Crystal record: ZrPd3Au2 (Cmmm)

This crystal was derived from TiPd3Au2 (Cmmm) by replacing Ti by Zr.

The geometry is from r2SCAN (our DFT code, 500 eV cutoff) under symmetry constraints. Values from the hybrid HSE06 (our DFT code), PBEsol (our DFT code) and the machine-learned potential SevenNet-l3i5 follow a separate relaxation.

Computing times, on virtual CPUs of a shared Intel Xeon server
Method | k-points | One run
r2SCAN (our DFT code) | 9×9×9 | 1.8 min on 1 CPU
PBEsol (our DFT code) | 9×9×9 | 69 s on 1 CPU
r2SCAN (our DFT code, second run) | 9×9×9 | 93 s on 1 CPU
HSE06 (our DFT code) | 7×7×7 | 58 s on 6 CPUs
RPA@PBEsol (VASP) | n/a | not given
SevenNet-l3i5 | n/a | under 1 s on 1 CPU
One run is the wall time to compute the 6-atom cell from scratch, at fixed geometry with those k-points, plus any analysis of its bands, orbitals and charges, which differs between methods. The RPA's time for a cell covers about twenty starts of its program, on the primitive cell and several k-meshes, which count as one run.

HSE06 tends to make a metal's bands too wide and its moments too large, so a GGA is often nearer to measurement. The density of states is a broadened average over interpolated bands, and can be 20% or more from the value at the Fermi level itself.

The crystal is orthorhombic (Cmmm). Its primitive cell in POSCAR format:
ZrPd3Au2
1.0
2.0426 -6.1912 0
2.0426 6.1912 0
0 0 3.9249
Zr Pd Au
1 3 2
Direct
0 0 0
0.5 0.5 0.5
0.8367 0.1633 0.5
0.1633 0.8367 0.5
0.664 0.336 0
0.336 0.664 0

Formation energy (eV/atom): r2SCAN gives −0.592, HSE06 gives −0.673, PBEsol gives −0.585, SevenNet-l3i5 gives −0.540
Volume per atom (Å³): r2SCAN gives 16.54, HSE06 gives 16.50, PBEsol gives 16.12, SevenNet-l3i5 gives 17.19
Bulk modulus (GPa): PBEsol gives 186, SevenNet-l3i5 gives 138
Density of states at E_F (states/eV per atom): r2SCAN gives 0.33, HSE06 gives 0.28, PBEsol gives 0.36
Shear modulus (GPa): PBEsol gives 72, SevenNet-l3i5 gives 39
Debye temperature from elasticity (K): PBEsol gives 301, SevenNet-l3i5 gives 225
Highest phonon at Γ (cm⁻¹): r2SCAN gives 196, HSE06 gives 194, PBEsol gives 201, SevenNet-l3i5 gives 167

It has no band gap in r2SCAN. It has none in HSE06 either.

At 0 K, r2SCAN finds no imaginary vibration at the zone centre. The RPA's numerical error is about 5 meV per atom in a crystal with a clear gap and 15 in one without (40 in a magnetic metal), or at times three times that, so it doesn't resolve smaller differences. In RPA@PBEsol (VASP), at the r2SCAN geometry and so with some strain energy, this crystal's formation energy from the elements is −0.587 eV/atom.